Crystal record: Ti3SiO (Cmcm)

The starting structure is a calculated one from the Alexandria database (agm005839766).

How was it computed?
r2SCAN: meta-GGA DFT (our DFT code), gave the structure
HSE06: hybrid DFT (our DFT code), relaxed for itself
PBEsol: plane-wave DFT (our DFT code), relaxed for itself
SevenNet-0: machine-learned potential, relaxed for itself

Computing times, on virtual CPUs of a shared Intel Xeon server
Method | k-points | One run
r2SCAN (our DFT code) | 11×11×4 | 1.8 min on 1 CPU
r2SCAN (VASP) | 11×11×4 | not given
PBEsol (our DFT code) | 11×11×4 | 73 s on 1 CPU
r2SCAN (our DFT code, second run) | 11×11×4 | 1.7 min on 1 CPU
MS-B86bl (VASP) | 11×11×4 | not given
HSE06 (our DFT code) | 10×10×4 | 97 s on 8 CPUs
HISS (our DFT code) | 10×10×4 | 85 s on 8 CPUs
SevenNet-0 | n/a | under 1 s on 1 CPU
PBEsol+DMFT (w2dynamics) | 12×12×4 | not given
One run is the wall time to compute the 10-atom cell from scratch, at fixed geometry with those k-points, plus any analysis of its bands, orbitals and charges, which differs between methods. DMFT's k-points and times are for primitive cells, which can have fewer atoms, and one run covers its bands and all the iterations of its loop.

HSE06 tends to make a metal's bands too wide and its moments too large, so a GGA is often nearer to measurement. The density of states is a broadened average over interpolated bands, and can be 20% or more from the value at the Fermi level itself.

Where are the atoms?
data_Ti3SiO
_symmetry_space_group_name_H-M 'Cmcm'
_symmetry_Int_Tables_number 63
_cell_length_a 3.145
_cell_length_b 10.366
_cell_length_c 7.949
_cell_angle_alpha 90
_cell_angle_beta 90
_cell_angle_gamma 90
loop_
_atom_site_label
_atom_site_fract_x
_atom_site_fract_y
_atom_site_fract_z
O1 0 0 0
Si1 0 0.2584 0.25
Ti1 0 0.05 0.75
Ti2 0 0.6381 0.0511

What does the calculation predict?
Formation energy (eV/atom): r2SCAN gives −1.606, HSE06 gives −1.565, PBEsol gives −1.595
Volume per atom (Å³): r2SCAN gives 12.96, HSE06 gives 12.79, PBEsol gives 12.69, SevenNet-0 gives 13.02
Bulk modulus (GPa): SevenNet-0 gives 169
Density of states at E_F (states/eV per atom): r2SCAN gives 0.40, HSE06 gives 0.25, PBEsol gives 0.48
Highest phonon at Γ (cm⁻¹): PBEsol gives 526, SevenNet-0 gives 370

It has no band gap in r2SCAN, and the states at the Fermi level are mainly Ti d. It has none in HSE06 or HISS either. Dynamical mean-field theory (PBEsol+DMFT in w2dynamics; U = 4.6 eV and J = 0.57 eV on Ti d; a static U of 8 eV on O p) describes the paramagnet at 600 K. Such results depend on U and J, and some true Mott insulators stay metals. The paramagnet is a Fermi liquid. It has a mass enhancement of 1.2 and no large unscreened d moment.

What is known of its stability?
At 0 K, PBEsol finds no imaginary vibration at the zone centre, though SevenNet-0 finds it unstable, with imaginary vibration in a supercell of 80 atoms (down to 86i cm⁻¹).